Relaxed structures: Ge2PBr

Sheets with different numbers of (010) layers were taken from layered Ge2PBr, stacked as in the bulk. Indices refer to the conventional cell of the ordered crystal (Pmn21). Each sheet stands free in vacuum, and its atoms and in-plane lattice relaxed.

Ge2PBr (Pmn21), relaxed in rev-vdW-DF2 (Quantum ESPRESSO):
{"group": "Pmn2_1", "cell": {"a": 3.768, "b": 11.032, "c": 4.511}, "sites": [["Br", "2a", 0, 0.1133, 0.5191], ["Ge", "2a", 0, 0.388, 0.1532], ["Ge", "2a", 0, 0.7714, 0.3378], ["P", "2a", 0, 0.5961, 0.99]]}
